Relaxed structures: WGeSi

The amount of Al in WGeSi was varied, by putting it in place of one Ge atom in cells of 27 and 15 atoms. In each cell the atoms and the lattice relaxed.

Al substituting for Ge in WGeSi (I4mm), 11.1% Al, relaxed in PBEsol:
{"group": "I4mm", "cell": {"a": 9.748, "c": 8.024}, "sites": [["Al", "2a", 0, 0, 0.0006], ["Ge", "8c", 0.1666, 0.1666, 0.4993], ["Ge", "8d", 0, 0.3319, 0.9988], ["Si", "2a", 0, 0, 0.6784], ["Si", "8c", 0.1648, 0.1648, 0.1702], ["Si", "8d", 0, 0.3337, 0.6702], ["W", "2a", 0, 0, 0.3321], ["W", "8c", 0.1684, 0.1684, 0.8281], ["W", "8d", 0, 0.3342, 0.3306]]}

Al substituting for Ge in WGeSi (I4mm), 20% Al, relaxed in PBEsol:
{"group": "I4", "cell": {"a": 7.258, "c": 8.044}, "sites": [["Al", "2a", 0, 0, 0.8673], ["Ge", "8c", 0.1018, 0.6998, 0.3658], ["Si", "2a", 0, 0, 0.5447], ["Si", "8c", 0.0982, 0.7034, 0.0363], ["W", "2a", 0, 0, 0.1992], ["W", "8c", 0.1002, 0.6973, 0.6951]]}
